Sm3CoSn (Pm-3m)

Sm3CoSn was modelled from La3CoSn (Pm-3m) by replacing La by Sm.

The geometry is from PBEsol (our DFT code, 420 eV cutoff) under symmetry constraints. Values from the machine-learned potential PET-OMat-S follow a separate relaxation.

Computing times, on virtual CPUs of a shared AMD EPYC server
Method | k-points | One run
PBEsol (our DFT code) | 8×8×8 | 82 s on 1 CPU
r2SCAN (our DFT code) | 8×8×8 | 2 min on 1 CPU
PET-OMat-S | n/a | under 1 s on 1 CPU
PBEsol+DMFT (w2dynamics) | 10×10×10 | not given
One run is the wall time to compute the 5-atom cell from scratch, at fixed geometry with those k-points, plus any analysis of its bands, orbitals and charges, which differs between methods. DMFT's k-points and times are for primitive cells, which can have fewer atoms, and one run covers its bands and all the iterations of its loop.

A machine-learned potential finds that this structure, once disturbed, distorts and gains at least 41 meV per atom. PBEsol: Without U the 4f levels lie too near the Fermi level. The spins were started parallel, and another order may lie lower.

The crystal is cubic (Pm-3m). Its primitive cell in fractional coordinates:
a, b, c = 5.104, 5.104, 5.104 Å; α, β, γ = 90°, 90°, 90°
Co 0.5 0.5 0.5
Sn 0 0 0
Sm 0 0.5 0.5
Sm 0.5 0 0.5
Sm 0.5 0.5 0

At 0 K, PET-OMat-S finds it unstable, with imaginary vibration in a supercell of 40 atoms (down to 35i cm⁻¹).

Property | Method and value
Formation energy (eV/atom) | PET-OMat-S gives −0.295
Volume per atom (Å³) | PET-OMat-S gives 28.15
Bulk modulus (GPa) | PET-OMat-S gives 49

The hybrid HSE06 in the program VASP has no result, as it failed a test of convergence. Dynamical mean-field theory (PBEsol+DMFT in w2dynamics; U = 7.3 eV and J = 0.88 eV on Co d; no 4f states) describes the paramagnet at 600 K. Such results depend on U and J. The paramagnet is a Fermi liquid. It has a mass enhancement of 1.0 and no large unscreened d moment.